Relaxed structures: RuCo5Ni

Films of RuCo5Ni with (010) faces were cut to different thicknesses. Each has the bulk's composition, and bare surfaces. Indices refer to the conventional cell of the ordered crystal (Cm). The in-plane lattice was held at the bulk's, and all atoms relaxed.

The (010) surface of RuCo5Ni (Cm), 3.8 Å film, spin-polarized, relaxed in PBE:
21
Lattice="7.5425 0 0 -0.8121 8.345 0 0 0 15.5287" pbc="T T F"
Co 2.157 0.567 6.615
Co 6.24 1.786 6.629
Co 3.001 2.979 6.614
Co 7.105 4.19 6.626
Co 3.763 5.367 6.618
Ru 0.433 6.569 6.575
Ni 4.632 7.753 6.57
Co 7.467 0.027 7.764
Co 4.191 1.191 7.764
Ru 0.895 2.37 7.764
Ni 5.042 3.604 7.764
Co 1.715 4.755 7.764
Co 5.8 5.96 7.764
Co 2.617 7.12 7.764
Co 2.157 0.567 8.913
Co 6.24 1.786 8.899
Co 3.001 2.979 8.914
Co 7.105 4.19 8.903
Co 3.763 5.367 8.911
Ru 0.433 6.569 8.953
Ni 4.632 7.753 8.958

The (010) surface of RuCo5Ni (Cm), 5.1 Å film, spin-polarized, relaxed in PBE:
28
Lattice="7.5425 0 0 -0.8121 8.345 0 0 0 16.793" pbc="T T F"
Ru 0.448 6.559 6.593
Ni 4.631 7.754 6.579
Co 2.12 0.575 6.662
Co 6.225 1.787 6.661
Co 3.011 2.956 6.659
Co 7.105 4.199 6.679
Co 3.783 5.365 6.668
Co 7.493 0.037 7.672
Co 4.193 1.17 7.706
Ru 0.854 2.39 7.726
Ni 5.047 3.593 7.714
Co 1.725 4.73 7.694
Co 5.825 5.973 7.691
Co 2.602 7.154 7.71
Co 2.131 0.558 9.099
Co 6.231 1.801 9.102
Co 3.008 2.981 9.083
Co 7.087 4.21 9.121
Co 3.787 5.342 9.087
Ru 0.448 6.562 9.067
Ni 4.641 7.765 9.079
Co 7.511 0.027 10.114
Co 4.189 1.193 10.125
Co 1.714 4.747 10.131
Co 5.819 5.959 10.132
Co 2.605 7.129 10.134
Ru 0.854 2.386 10.2
Ni 5.037 3.582 10.214

The (010) surface of RuCo5Ni (Cm), 6.3 Å film, spin-polarized, relaxed in PBE:
35
Lattice="7.5425 0 0 -0.8121 8.345 0 0 0 18.0574" pbc="T T F"
Co 2.145 0.577 6.616
Co 6.233 1.773 6.649
Co 3.005 2.969 6.626
Co 7.106 4.19 6.629
Ru 0.437 6.561 6.56
Ni 4.639 7.75 6.623
Co 3.766 5.375 6.662
Co 7.517 0.025 7.731
Co 4.184 1.196 7.733
Ru 0.872 2.383 7.683
Ni 5.044 3.592 7.712
Co 1.699 4.753 7.718
Co 5.832 5.943 7.726
Co 2.584 7.152 7.743
Co 2.121 0.577 9.029
Co 6.24 1.801 9.029
Co 3.007 2.992 9.029
Co 7.09 4.191 9.029
Co 3.765 5.333 9.029
Ru 0.455 6.562 9.029
Ni 4.645 7.757 9.029
Co 7.517 0.025 10.326
Co 4.184 1.196 10.324
Ni 5.044 3.592 10.345
Co 1.699 4.753 10.339
Co 5.832 5.943 10.332
Co 2.584 7.152 10.314
Ru 0.872 2.383 10.374
Co 2.145 0.577 11.442
Co 6.233 1.773 11.408
Co 3.005 2.969 11.431
Co 7.106 4.19 11.428
Co 3.766 5.375 11.395
Ni 4.639 7.75 11.435
Ru 0.437 6.561 11.498
